Relaxed structures from a DFT study of interstitial Si in AlAs (F-43m)

They can include metastable forms and reference structures, such as a clean host or a free molecule. Learned potentials proposed many of the starting structures, and made any amorphous part.

A periodic cell (Al27As27Si, charge +1, net moment 1 μB), relaxed in HSE06:
55
Lattice="-8.5181 0 8.5181 0 8.5181 8.5181 -8.5181 8.5181 0" pbc="T T T"
Al -5.654 2.826 2.848
Al -0.095 2.807 2.825
Al -8.404 5.696 2.82
Al -2.86 5.681 2.838
As -4.26 4.263 4.262
As -7.048 7.129 4.271
As -9.987 9.904 4.263
Al -8.424 2.806 5.705
Al -2.865 2.828 5.676
Al -11.199 5.672 5.717
Al -5.656 5.681 5.688
Al -0.113 5.698 5.708
Al -8.519 8.515 5.652
Al -5.817 11.321 5.723
As -7.054 4.264 7.131
As -9.897 7.135 7.133
As -4.243 7.111 7.102
As -12.79 9.923 7.096
As -7.154 9.896 7.148
As -9.99 12.764 7.114
Al -8.522 5.649 8.519
Al -14.208 5.697 8.516
Al -17.033 8.521 8.522
Al -11.381 8.511 8.518
Al -5.654 8.516 8.52
Al -14.185 11.331 8.547
Al -2.852 11.335 8.497
Al -8.518 11.39 8.519
Al -11.338 14.219 8.53
As -9.981 4.264 9.914
As -12.791 7.109 9.942
As -7.145 7.139 9.9
As -9.881 9.891 9.886
As -4.245 9.922 9.945
As -7.047 12.763 9.928
As -9.893 15.597 9.948
As -15.641 9.957 9.952
As -12.746 12.788 9.962
Al -5.855 5.681 11.324
Al -14.196 8.551 11.344
Al -11.203 11.315 11.322
Al -11.342 16.988 11.332
Al -8.518 8.515 11.389
Si -12.786 12.879 12.74
As -9.988 7.132 12.772
As -7.051 9.901 12.781
As -12.779 9.997 12.773
As -15.79 12.765 12.809
As -9.766 12.769 12.759
As -12.774 15.571 12.779
Al -11.36 8.557 14.215
Al -14.209 16.985 14.23
As -9.914 9.956 15.614
As -12.802 12.79 15.596
As -15.656 15.593 15.616

A periodic cell (Al27As27Si), relaxed in HSE06:
55
Lattice="-8.5181 0 8.5181 0 8.5181 8.5181 -8.5181 8.5181 0" pbc="T T T"
Al -2.601 2.639 0.059
Si -0.65 1.77 1.618
Al -5.643 2.831 2.83
Al -11.238 8.595 2.829
Al -2.848 5.639 2.882
Al -8.743 11.59 3.466
As -7.135 7.168 4.221
As -4.276 4.255 4.3
As -10.12 9.943 4.596
Al -5.699 5.742 5.636
Al -11.318 5.64 5.688
Al -8.502 8.524 5.758
Al -11.468 11.413 5.877
As -7.126 4.296 7.015
As -9.909 7.062 7.129
As -4.234 7.121 7.057
As -7.048 9.951 7.123
As -9.899 12.816 7.126
As -12.808 9.893 7.165
Al -5.648 2.935 8.396
Al -14.079 5.591 8.497
Al -8.447 5.689 8.534
Al -2.81 5.725 8.51
Al -11.33 8.49 8.538
Al -5.621 8.525 8.523
Al -8.486 11.365 8.527
As -15.455 9.799 9.538
As -7.041 7.112 9.937
As -9.908 9.933 9.927
As -12.752 12.796 9.898
As -7.046 12.78 9.928
As -9.857 15.66 9.885
As -9.854 4.303 9.995
As -12.751 7.066 9.954
As -4.22 9.934 9.953
Al -14.229 8.533 11.279
Al -8.486 8.51 11.343
Al -11.339 11.361 11.319
Al -14.114 14.234 11.339
Al -8.489 14.206 11.31
As -9.893 7.053 12.736
As -12.798 9.939 12.7
As -7.034 9.906 12.747
As -9.914 12.795 12.721
As -12.668 15.622 12.756
As -15.436 12.821 12.86
Al -11.363 8.482 14.066
Al -8.485 11.34 14.088
Al -16.992 14.16 14.167
Al -14.131 16.994 14.164
Al -14.076 11.332 14.267
As -9.877 9.851 15.413
As -15.482 15.461 15.515
As -12.587 12.669 15.694
Al -8.435 8.378 16.762

A periodic cell (Al27As27Si, charge -1, net moment 1 μB), relaxed in HSE06:
55
Lattice="-8.5181 0 8.5181 0 8.5181 8.5181 -8.5181 8.5181 0" pbc="T T T"
Al -0.041 0.031 0.01
Al -2.915 5.672 2.832
Al -5.683 8.503 2.835
Al -2.894 0.029 2.871
Al -0.042 2.835 2.863
Al -8.553 5.757 2.884
As -4.291 4.256 4.292
As -7.128 7.142 4.311
As -9.978 9.946 4.303
Al -5.707 0.009 5.71
Al -8.545 2.853 5.708
Al -11.409 5.691 5.734
Al -5.719 5.679 5.706
Al -0.068 5.719 5.656
Al -2.902 8.543 5.658
Al -11.398 11.351 5.729
Al -5.731 11.387 5.663
Al -8.58 8.52 5.76
As -7.069 9.973 7.034
As -7.124 4.261 7.147
As -10.022 7.064 7.138
As -4.309 7.129 7.112
As -9.997 12.851 7.093
As -12.789 9.918 7.154
Al -8.381 11.581 8.395
Al -2.884 5.728 8.539
Al -5.766 8.525 8.541
Al -2.903 11.357 8.526
Al -5.78 14.153 8.511
Al -8.563 5.677 8.553
Al -11.418 8.479 8.629
Al -14.2 11.352 8.555
As -9.104 9.499 9.116
As -12.91 6.991 9.905
As -9.993 4.239 9.957
As -7.099 7.042 9.992
As -15.641 9.946 9.96
As -4.329 9.95 9.957
As -12.8 12.815 9.954
As -7.14 12.837 10.017
As -9.982 15.66 9.961
Si -10.831 9.532 10.735
Al -8.529 8.555 11.339
Al -5.73 11.365 11.391
Al -14.215 14.184 11.379
Al -11.483 11.573 11.585
As -10.003 7.114 12.752
As -7.142 9.947 12.806
As -12.894 9.967 12.826
As -15.675 12.806 12.783
As -12.814 15.624 12.803
As -9.926 12.882 12.87
As -9.992 9.953 15.613
As -12.844 12.773 15.622
As -15.682 15.633 15.619

A periodic cell (Al27As27Si, charge -2), relaxed in HSE06:
55
Lattice="-8.5181 0 8.5181 0 8.5181 8.5181 -8.5181 8.5181 0" pbc="T T T"
Al -0.06 0.166 0.147
Al -2.814 5.625 2.818
Al -0.328 3.307 3.315
As -4.264 4.232 4.234
As -7.044 7.089 4.203
As -9.977 9.878 4.225
Al -8.515 8.466 5.622
Al -11.314 11.332 5.62
Al -5.689 5.651 5.665
Al -0.187 6.032 6.038
As -12.666 9.858 6.946
As -9.925 6.993 7.015
As -7.103 9.919 6.986
As -7.045 4.194 7.099
As -4.252 7.073 7.085
As -9.985 12.785 7.121
Al -11.314 8.436 8.44
Al -14.009 11.26 8.399
Al -8.499 11.334 8.442
Al -2.957 11.377 8.44
Al -8.516 5.6 8.495
Al -5.734 8.463 8.465
Al -11.332 14.201 8.541
Si -15.192 9.648 9.648
As -10.003 4.221 9.89
As -12.669 6.954 9.858
As -7.099 6.994 9.926
As -9.883 9.866 9.863
As -4.31 9.899 9.89
As -12.686 12.755 9.877
As -7.1 12.77 9.888
As -9.958 15.649 9.969
As -15.208 11.289 11.239
Al -14.014 8.394 11.278
Al -8.503 8.445 11.337
Al -11.307 11.284 11.285
Al -5.7 11.33 11.324
Al -14.44 13.784 11.303
Al -8.509 14.19 11.337
Al -2.955 8.451 11.371
As -12.926 15.437 12.649
As -9.93 12.742 12.737
As -9.984 7.116 12.78
As -12.668 9.863 12.756
As -7.099 9.896 12.757
As -15.872 13.224 13.255
Al -14.425 11.292 13.774
Al -11.432 14.141 14.126
Al -14.185 16.952 14.146
Al -11.344 8.517 14.207
Al -8.507 11.34 14.187
As -12.918 12.677 15.428
As -9.967 9.969 15.625
As -15.609 15.82 15.804
Al -14.186 14.155 16.941

A periodic cell (Al27As27Si, net moment 2 μB), relaxed in HSE06:
55
Lattice="-8.5181 0 8.5181 0 8.5181 8.5181 -8.5181 8.5181 0" pbc="T T T"
Si -1.109 1.428 1.549
Al -5.602 2.825 2.839
Al -5.7 8.517 2.827
As -7.102 7.096 4.239
As -4.215 4.28 4.256
As -9.944 9.975 4.336
Al -11.3 5.652 5.703
Al -5.653 5.691 5.658
Al -14.139 8.532 5.669
Al -8.48 8.535 5.682
Al -11.36 11.376 5.729
As -7.102 4.292 7.061
As -9.903 7.128 7.081
As -4.211 7.087 7.084
As -7.034 9.93 7.105
As -12.756 9.95 7.122
As -9.878 12.767 7.085
Al -5.681 2.867 8.455
Al -14.107 5.64 8.528
Al -8.458 5.759 8.501
Al -11.319 8.531 8.516
Al -5.593 8.522 8.521
Al -8.463 11.349 8.512
Al -11.353 14.112 8.484
Al -11.179 2.812 8.567
As -12.767 7.142 9.936
As -7.026 7.131 9.933
As -9.893 9.944 9.929
As -15.598 9.965 9.882
As -12.778 12.741 9.923
As -7.024 12.751 9.932
As -9.915 15.478 9.898
As -9.883 4.444 9.961
As -4.175 9.92 9.965
Al -8.472 8.524 11.345
Al -11.33 11.346 11.341
Al -8.471 14.135 11.341
Al -14.135 14.212 11.338
Al -11.347 5.759 11.376
Al -11.295 16.938 11.386
Al -8.479 3.025 11.476
As -12.767 9.93 12.747
As -7.036 9.935 12.748
As -9.882 7.117 12.78
As -15.484 12.827 12.843
As -9.913 12.766 12.765
As -12.738 15.584 12.818
Al -8.463 11.345 14.139
Al -11.332 8.509 14.158
Al -14.103 11.342 14.241
Al -16.998 14.2 14.194
As -9.857 9.903 15.519
As -15.494 15.556 15.573
As -12.662 12.737 15.667
Al -16.992 16.893 16.932

A periodic cell (Al27As27Si, charge +4), relaxed in DD-RSH-CAM:
55
Lattice="-8.5181 0 8.5181 0 8.5181 8.5181 -8.5181 8.5181 0" pbc="T T T"
Al -5.728 2.915 2.936
Al -8.377 5.567 2.946
Al -11.286 8.57 2.983
As -4.168 4.246 4.261
As -7.054 7.141 4.263
As -9.836 9.976 4.289
Al -8.397 2.922 5.59
Al -5.733 5.565 5.585
Al -11.306 5.714 5.704
Al -8.487 8.507 5.711
Al -14.116 8.55 5.695
Al -11.306 11.332 5.7
As -7.064 4.246 7.143
As -9.89 7.104 7.108
As -4.238 7.079 7.075
As -12.701 9.926 7.111
As -7.069 9.977 7.059
As -9.849 12.751 7.066
Al -8.484 5.705 8.516
Si -16.857 8.524 8.524
Al -11.296 8.507 8.521
Al -5.8 8.525 8.503
Al -2.876 8.509 8.526
Al -14.108 11.341 8.486
Al -8.491 11.323 8.523
Al -11.295 14.053 8.469
Al -11.308 2.99 8.561
Al -14.116 5.688 8.558
As -12.703 7.099 9.937
As -15.559 9.923 9.931
As -9.893 9.924 9.928
As -4.235 9.953 9.947
As -7.057 12.768 9.897
As -9.806 15.655 9.893
As -9.848 4.288 9.969
As -7.061 7.08 9.956
As -12.731 12.779 9.951
Al -11.31 5.683 11.346
Al -14.109 8.475 11.348
Al -8.488 8.515 11.329
Al -11.3 11.328 11.32
Al -16.978 11.376 11.369
Al -14.137 14.209 11.354
As -9.861 7.071 12.749
As -7.066 9.893 12.784
As -12.746 9.971 12.761
As -15.547 12.804 12.774
As -9.958 12.775 12.78
As -12.731 15.616 12.781
Al -11.316 8.475 14.045
Al -14.153 11.373 14.186
Al -16.991 14.198 14.19
As -12.747 12.798 15.591
As -15.566 15.637 15.643
As -9.842 9.882 15.666

A periodic cell (Al27As27Si, charge +3, net moment 1 μB), relaxed in DD-RSH-CAM:
55
Lattice="-8.5181 0 8.5181 0 8.5181 8.5181 -8.5181 8.5181 0" pbc="T T T"
Al -5.716 2.905 2.933
Al -8.384 5.591 2.916
Al -11.306 8.544 2.97
As -4.173 4.255 4.26
As -7.05 7.137 4.262
As -9.857 9.967 4.281
Al -8.367 2.898 5.603
Al -5.711 5.58 5.599
Al -11.297 5.694 5.697
Al -8.485 8.511 5.7
Al -14.116 8.551 5.687
Al -11.31 11.341 5.694
As -7.05 4.262 7.133
As -9.889 7.103 7.104
As -4.246 7.068 7.075
As -12.702 9.93 7.11
As -7.068 9.97 7.069
As -9.861 12.758 7.075
Al -11.308 2.945 8.545
Al -8.481 5.696 8.514
Si -16.883 8.523 8.507
Al -11.292 8.512 8.521
Al -5.778 8.524 8.517
Al -2.869 8.513 8.527
Al -8.484 11.335 8.525
Al -14.114 11.35 8.482
Al -11.307 14.064 8.491
Al -14.123 5.689 8.551
As -12.706 7.104 9.934
As -15.566 9.927 9.906
As -9.888 9.931 9.933
As -7.048 12.77 9.906
As -9.824 15.639 9.919
As -9.862 4.278 9.956
As -7.065 7.077 9.958
As -4.242 9.958 9.963
As -12.738 12.767 9.96
Al -11.309 5.683 11.345
Al -14.121 8.485 11.343
Al -8.479 8.519 11.337
Al -11.291 11.339 11.337
Al -16.989 11.366 11.36
Al -14.144 14.202 11.362
As -9.867 7.081 12.752
As -7.05 9.903 12.774
As -12.745 9.966 12.76
As -15.561 12.792 12.778
As -9.921 12.773 12.781
As -12.739 15.603 12.797
Al -11.313 8.488 14.074
Al -14.152 11.37 14.191
Al -16.994 14.203 14.195
As -9.836 9.915 15.634
As -12.744 12.796 15.598
As -15.558 15.65 15.631

A periodic cell (Al27As27Si, charge +2), relaxed in DD-RSH-CAM:
55
Lattice="-8.5181 0 8.5181 0 8.5181 8.5181 -8.5181 8.5181 0" pbc="T T T"
Si -1.309 1.396 1.405
Al -5.639 2.855 2.858
Al -8.446 5.67 2.862
Al -5.629 8.493 2.864
As -9.895 9.94 4.248
As -4.217 4.261 4.261
As -7.045 7.094 4.268
Al -8.446 2.858 5.666
Al -11.265 5.685 5.677
Al -5.626 5.674 5.679
Al -8.45 8.499 5.684
Al -14.138 8.564 5.668
Al -11.331 11.379 5.69
As -7.05 4.267 7.089
As -9.884 7.109 7.107
As -4.218 7.101 7.094
As -12.717 9.944 7.112
As -7.052 9.943 7.101
As -9.886 12.774 7.105
Al -5.623 2.866 8.488
Al -8.448 5.682 8.499
Al -11.3 8.524 8.527
Al -5.636 8.501 8.503
Al -8.473 11.351 8.525
Al -11.333 14.188 8.489
Al -14.136 5.673 8.56
As -9.881 4.24 9.941
As -12.72 7.109 9.944
As -7.061 7.111 9.933
As -15.589 9.934 9.921
As -9.89 9.944 9.935
As -4.199 9.933 9.948
As -12.72 12.772 9.934
As -7.055 12.776 9.938
As -9.884 15.628 9.932
Al -5.624 5.69 11.311
Al -8.479 8.527 11.346
Al -11.302 11.35 11.349
Al -11.328 5.677 11.379
Al -16.879 11.467 11.481
Al -11.405 16.942 11.451
As -9.891 7.108 12.766
As -12.725 9.942 12.773
As -7.062 9.942 12.763
As -9.891 12.773 12.769
As -15.491 12.857 12.84
As -12.788 15.56 12.837
Al -11.327 8.493 14.192
Al -14.142 11.322 14.201
Al -17.027 14.198 14.191
As -15.475 15.54 15.53
As -9.87 9.929 15.631
As -12.774 12.842 15.558
Al -11.412 11.444 16.944
Al -16.869 16.899 16.908

A periodic cell (Al27As27Si, charge +1, net moment 1 μB), relaxed in DD-RSH-CAM:
55
Lattice="-8.5181 0 8.5181 0 8.5181 8.5181 -8.5181 8.5181 0" pbc="T T T"
Al -8.515 8.521 0.004
Al -5.654 2.826 2.849
Al -0.094 2.808 2.826
Al -8.405 5.696 2.821
Al -2.86 5.681 2.838
As -4.26 4.263 4.262
As -7.048 7.129 4.271
As -9.988 9.904 4.262
Al -8.425 2.806 5.704
Al -2.865 2.828 5.675
Al -11.199 5.673 5.718
Al -5.656 5.681 5.689
Al -0.112 5.697 5.707
Al -8.519 8.515 5.652
Al -5.817 11.319 5.724
As -7.054 4.264 7.131
As -9.896 7.137 7.134
As -4.243 7.111 7.101
As -12.791 9.923 7.096
As -9.991 12.765 7.113
As -7.155 9.895 7.15
Al -8.522 5.648 8.519
Al -14.208 5.696 8.515
Al -11.382 8.511 8.518
Al -5.653 8.516 8.52
Al -14.184 11.331 8.548
Al -2.853 11.335 8.496
Al -8.518 11.391 8.519
Al -11.338 14.219 8.53
As -9.981 4.264 9.914
As -12.791 7.109 9.943
As -7.146 7.14 9.899
As -9.88 9.89 9.884
As -4.245 9.922 9.945
As -7.047 12.763 9.929
As -9.892 15.596 9.948
As -15.64 9.958 9.951
As -12.746 12.788 9.964
Al -5.854 5.682 11.322
Al -14.196 8.552 11.344
Al -11.203 11.314 11.32
Al -11.342 16.986 11.332
Al -8.519 8.515 11.39
Si -12.786 12.878 12.74
As -9.989 7.132 12.773
As -7.05 9.901 12.781
As -12.779 10 12.773
As -15.785 12.766 12.809
As -9.771 12.769 12.759
As -12.774 15.568 12.779
Al -11.36 8.558 14.215
Al -14.208 16.983 14.23
As -9.914 9.957 15.614
As -12.802 12.79 15.594
As -15.656 15.593 15.615

A periodic cell (Al27As27Si), relaxed in DD-RSH-CAM:
55
Lattice="-8.5181 0 8.5181 0 8.5181 8.5181 -8.5181 8.5181 0" pbc="T T T"
Al -2.604 2.64 0.057
Si -0.656 1.767 1.618
Al -5.643 2.832 2.83
Al -11.24 8.592 2.829
Al -2.847 5.637 2.882
Al -8.74 11.592 3.466
As -7.135 7.169 4.22
As -4.275 4.254 4.301
As -10.118 9.943 4.591
Al -5.699 5.742 5.636
Al -11.318 5.64 5.688
Al -8.502 8.523 5.757
Al -11.467 11.411 5.876
As -7.127 4.297 7.014
As -9.909 7.062 7.13
As -4.233 7.121 7.057
As -7.049 9.951 7.123
As -9.899 12.816 7.125
As -12.81 9.893 7.167
Al -5.649 2.938 8.397
Al -14.078 5.591 8.498
Al -8.447 5.688 8.535
Al -2.809 5.726 8.51
Al -11.33 8.489 8.538
Al -5.621 8.524 8.522
Al -8.486 11.365 8.527
As -15.457 9.803 9.541
As -7.042 7.113 9.936
As -9.908 9.933 9.927
As -12.751 12.797 9.898
As -7.046 12.78 9.928
As -9.856 15.663 9.886
As -9.853 4.299 9.994
As -12.75 7.066 9.955
As -4.22 9.934 9.953
Al -14.23 8.534 11.28
Al -8.487 8.51 11.343
Al -11.339 11.36 11.319
Al -14.113 14.234 11.338
Al -8.489 14.206 11.31
As -9.893 7.053 12.735
As -12.799 9.94 12.7
As -7.034 9.906 12.747
As -9.914 12.795 12.721
As -12.669 15.621 12.758
As -15.432 12.822 12.86
Al -11.363 8.482 14.066
Al -8.486 11.339 14.088
Al -16.992 14.158 14.165
Al -14.131 16.994 14.165
Al -14.075 11.332 14.268
As -9.877 9.851 15.415
As -15.482 15.459 15.514
As -12.587 12.671 15.694
Al -8.434 8.378 16.763

A periodic cell (Al27As27Si, charge -1, net moment 1 μB), relaxed in DD-RSH-CAM:
55
Lattice="-8.5181 0 8.5181 0 8.5181 8.5181 -8.5181 8.5181 0" pbc="T T T"
Al -0.041 0.031 0.01
Al -2.914 5.672 2.832
Al -5.684 8.503 2.835
Al -2.894 0.029 2.871
Al -0.042 2.835 2.863
Al -8.553 5.758 2.884
As -4.291 4.257 4.292
As -7.127 7.143 4.311
As -9.978 9.946 4.303
Al -5.706 0.009 5.71
Al -8.545 2.853 5.71
Al -11.409 5.69 5.734
Al -5.719 5.679 5.706
Al -0.069 5.719 5.655
Al -2.902 8.543 5.658
Al -11.398 11.351 5.728
Al -5.731 11.384 5.663
Al -8.581 8.52 5.76
As -7.072 9.973 7.038
As -7.123 4.262 7.147
As -10.022 7.064 7.138
As -4.309 7.13 7.112
As -9.998 12.853 7.092
As -12.789 9.918 7.153
Al -8.383 11.583 8.396
Al -2.884 5.729 8.539
Al -5.766 8.525 8.542
Al -2.903 11.357 8.526
Al -5.78 14.153 8.511
Al -8.563 5.677 8.553
Al -11.419 8.479 8.626
Al -14.201 11.352 8.554
As -9.104 9.496 9.116
As -12.908 6.994 9.905
As -9.993 4.239 9.956
As -7.1 7.043 9.992
As -15.642 9.946 9.96
As -4.328 9.95 9.957
As -12.799 12.814 9.952
As -7.14 12.838 10.018
As -9.982 15.661 9.961
Si -10.832 9.527 10.738
Al -8.527 8.554 11.341
Al -5.729 11.365 11.392
Al -14.215 14.183 11.378
Al -11.481 11.573 11.584
As -10.004 7.116 12.75
As -7.142 9.948 12.807
As -12.891 9.966 12.823
As -15.675 12.806 12.784
As -12.814 15.624 12.803
As -9.924 12.882 12.87
As -9.992 9.953 15.614
As -12.845 12.773 15.621
As -15.682 15.633 15.619

A periodic cell (Al27As27Si, charge -2), relaxed in DD-RSH-CAM:
55
Lattice="-8.5181 0 8.5181 0 8.5181 8.5181 -8.5181 8.5181 0" pbc="T T T"
Al -0.063 0.168 0.149
Al -2.813 5.624 2.817
Al -0.33 3.306 3.314
As -4.264 4.232 4.235
As -7.044 7.09 4.204
As -9.975 9.876 4.224
Al -8.515 8.466 5.623
Al -11.313 11.331 5.619
Al -5.689 5.651 5.665
Al -2.825 8.515 5.689
Al -0.186 6.034 6.04
As -12.667 9.859 6.947
As -9.926 6.993 7.015
As -7.102 9.92 6.986
As -7.046 4.194 7.099
As -4.252 7.073 7.085
As -9.984 12.785 7.119
Al -11.315 8.435 8.44
Al -14.009 11.263 8.399
Al -8.498 11.334 8.441
Al -2.958 11.377 8.439
Al -8.516 5.6 8.495
Al -5.734 8.463 8.465
Al -11.332 14.2 8.541
Si -15.192 9.647 9.647
As -10.002 4.219 9.888
As -12.67 6.955 9.859
As -7.098 6.995 9.926
As -9.883 9.866 9.863
As -4.311 9.899 9.889
As -12.687 12.755 9.879
As -7.1 12.77 9.888
As -9.958 15.649 9.969
As -15.205 11.289 11.238
Al -14.014 8.395 11.281
Al -8.503 8.445 11.337
Al -11.306 11.284 11.285
Al -5.7 11.33 11.324
Al -14.44 13.785 11.303
Al -8.509 14.189 11.337
Al -2.956 8.451 11.371
As -12.928 15.436 12.648
As -9.93 12.742 12.738
As -9.982 7.115 12.779
As -12.667 9.864 12.757
As -7.099 9.896 12.757
As -15.872 13.222 13.254
Al -14.424 11.291 13.775
Al -11.433 14.14 14.126
Al -14.185 16.952 14.146
Al -8.507 11.34 14.186
As -12.92 12.677 15.426
As -9.968 9.97 15.624
As -15.609 15.823 15.808
Al -14.187 14.155 16.941

A periodic cell (Al27As27Si, net moment 2 μB), relaxed in DD-RSH-CAM:
55
Lattice="-8.5181 0 8.5181 0 8.5181 8.5181 -8.5181 8.5181 0" pbc="T T T"
Si -1.111 1.427 1.55
Al -5.601 2.825 2.839
Al -5.701 8.518 2.826
As -7.102 7.096 4.239
As -4.215 4.28 4.256
As -9.942 9.974 4.328
Al -11.299 5.652 5.703
Al -5.653 5.691 5.658
Al -14.139 8.533 5.669
Al -8.48 8.536 5.68
Al -11.359 11.375 5.726
As -7.102 4.292 7.061
As -9.903 7.13 7.081
As -4.21 7.087 7.085
As -7.035 9.93 7.105
As -12.755 9.952 7.121
As -9.878 12.766 7.085
Al -5.682 2.866 8.456
Al -14.107 5.64 8.529
Al -8.458 5.758 8.5
Al -11.319 8.531 8.516
Al -5.593 8.521 8.521
Al -8.463 11.349 8.512
Al -11.353 14.112 8.484
Al -11.183 2.814 8.566
As -12.767 7.142 9.936
As -7.026 7.131 9.932
As -9.893 9.945 9.929
As -15.601 9.966 9.883
As -12.778 12.741 9.922
As -7.024 12.751 9.932
As -9.915 15.483 9.898
As -9.883 4.441 9.96
As -4.174 9.92 9.966
Al -8.472 8.524 11.345
Al -11.33 11.346 11.341
Al -8.472 14.136 11.341
Al -14.135 14.212 11.338
Al -11.346 5.758 11.375
Al -11.298 16.935 11.388
Al -8.476 3.026 11.475
As -12.767 9.93 12.747
As -7.037 9.936 12.748
As -9.882 7.117 12.78
As -15.482 12.828 12.845
As -9.913 12.766 12.764
As -12.741 15.583 12.82
Al -8.464 11.344 14.14
Al -11.332 8.509 14.16
Al -14.103 11.341 14.242
Al -16.998 14.2 14.194
As -9.857 9.903 15.525
As -15.492 15.555 15.572
As -12.663 12.738 15.666
Al -16.989 16.892 16.933

A periodic cell (Al27As27Si, charge +1, net moment 1 μB), relaxed in HSE06:
55
Lattice="-8.5181 0 8.5181 0 8.5181 8.5181 -8.5181 8.5181 0" pbc="T T T"
Al -5.675 5.672 0.006
Si -1.384 1.534 1.429
Al -8.511 5.702 2.837
Al -5.705 8.497 2.832
Al -5.678 2.853 2.852
Al -2.872 5.633 2.86
Al -11.39 8.491 2.975
Al -8.483 11.361 3.021
As -4.263 4.239 4.299
As -7.112 7.111 4.276
As -9.966 9.937 4.439
Al -5.68 0.021 5.675
Al -11.346 5.678 5.682
Al -5.68 5.686 5.68
Al -0.022 5.679 5.675
Al -5.679 11.33 5.682
Al -8.499 8.484 5.77
Al -11.391 11.38 5.795
As -7.106 4.242 7.055
As -9.945 7.061 7.141
As -4.253 7.115 7.082
As -12.796 9.916 7.146
As -7.081 9.954 7.137
As -9.92 12.808 7.137
Al -5.683 2.863 8.497
Al -8.488 5.636 8.504
Al -2.855 5.7 8.514
Al -11.36 8.498 8.543
Al -5.668 8.497 8.524
Al -8.515 11.366 8.544
As -9.935 4.221 9.942
As -7.099 7.08 9.928
As -9.942 9.937 9.937
As -15.641 9.955 9.906
As -12.789 12.796 9.929
As -7.089 12.796 9.946
As -9.944 15.667 9.935
As -12.786 7.075 9.951
As -4.245 9.941 9.96
Al -5.684 5.678 11.348
Al -8.523 8.501 11.333
Al -11.367 11.365 11.332
As -9.936 7.063 12.732
As -7.089 9.917 12.731
As -12.807 9.954 12.733
As -9.961 12.81 12.739
As -15.583 12.809 12.822
As -12.814 15.588 12.814
Al -11.388 8.481 14.097
Al -8.497 11.374 14.086
As -9.922 9.922 15.437
As -12.8 12.794 15.583
As -15.579 15.583 15.569
Al -8.49 8.478 16.887
Al -11.387 11.343 16.882

A periodic cell (Al27As27Si, charge +2), relaxed in DD-RSH-CAM:
55
Lattice="-8.5181 0 8.5181 0 8.5181 8.5181 -8.5181 8.5181 0" pbc="T T T"
As -4.26 4.266 4.208
As -7.094 7.096 4.218
As -9.946 9.947 4.216
Al -2.848 2.848 5.621
Al -5.67 5.675 5.627
Al -8.519 8.522 5.594
Al -11.268 5.76 5.732
Al -5.762 11.269 5.726
As -7.098 4.272 7.049
As -12.772 9.944 7.04
As -9.944 12.774 7.04
As -4.266 7.101 7.052
As -9.892 7.156 7.085
As -7.151 9.895 7.089
Al -5.704 2.809 8.457
Al -8.525 5.653 8.46
Al -2.807 5.703 8.456
Al -11.39 8.514 8.457
Al -5.649 8.532 8.464
Al -8.508 11.392 8.46
As -7.152 7.161 9.824
As -9.867 9.875 9.809
As -9.938 4.275 9.887
As -12.765 7.096 9.889
As -15.622 9.937 9.888
As -4.261 9.942 9.893
As -12.761 12.766 9.9
As -7.09 12.772 9.9
As -9.93 15.626 9.882
Al -5.793 5.784 11.206
Al -11.234 11.226 11.197
Al -8.534 2.817 11.287
Al -11.359 5.676 11.314
Al -14.222 8.497 11.278
Al -8.512 8.521 11.336
Al -2.814 8.527 11.286
Al -5.669 11.36 11.316
Al -8.5 14.221 11.279
As -9.934 7.102 12.718
As -12.777 9.941 12.719
As -7.094 9.943 12.724
As -15.61 12.771 12.733
Si -12.758 12.753 12.673
As -9.944 12.773 12.709
As -12.775 15.608 12.726
Al -8.531 5.7 14.171
Al -11.329 8.503 14.172
Al -5.705 8.523 14.172
Al -8.509 11.33 14.172
As -9.934 9.933 15.575
As -12.787 12.779 15.572
As -15.623 15.62 15.575
Al -8.514 8.517 16.988
Al -11.336 11.337 16.999
Al -14.223 14.218 17.008

A periodic cell (Al27As27Si, charge +1, atomic moments summing to 0.4 μB), relaxed in r2SCAN:
55
Lattice="-8.5181 0 8.5181 0 8.5181 8.5181 -8.5181 8.5181 0" pbc="T T T"
Al -5.679 5.672 0.019
Si -1.387 1.521 1.428
Al -8.503 5.71 2.84
Al -5.704 8.491 2.83
Al -5.678 2.856 2.853
Al -2.873 5.632 2.858
Al -11.389 8.492 2.97
Al -8.485 11.359 3.011
As -4.26 4.236 4.3
As -7.11 7.116 4.284
As -9.967 9.936 4.44
Al -5.68 0.028 5.676
Al -11.339 5.676 5.678
Al -5.681 5.681 5.678
Al -0.029 5.676 5.678
Al -5.679 11.331 5.683
Al -8.502 8.487 5.771
Al -11.387 11.38 5.796
As -7.108 4.24 7.055
As -9.942 7.06 7.144
As -4.258 7.118 7.074
As -12.793 9.922 7.148
As -7.077 9.944 7.138
As -9.93 12.81 7.147
Al -5.684 2.864 8.496
Al -8.488 5.634 8.505
Al -2.863 5.71 8.513
Al -11.355 8.505 8.543
Al -5.666 8.492 8.527
Al -8.516 11.361 8.54
As -9.936 4.224 9.941
As -12.777 7.08 9.95
As -7.107 7.084 9.927
As -9.942 9.941 9.937
As -15.631 9.953 9.907
As -12.78 12.789 9.923
As -9.942 15.661 9.935
As -4.254 9.941 9.962
As -7.1 12.789 9.95
Al -5.679 5.678 11.334
Al -8.528 8.506 11.333
Al -11.367 11.361 11.335
As -9.939 7.063 12.73
As -12.811 9.946 12.734
As -7.09 9.923 12.727
As -9.952 12.81 12.73
As -15.578 12.817 12.819
As -12.821 15.583 12.82
Al -11.385 8.482 14.098
Al -8.498 11.374 14.085
As -9.921 9.923 15.435
As -12.804 12.803 15.584
As -15.573 15.577 15.564
Al -8.489 8.482 16.892
Al -11.386 11.341 16.89
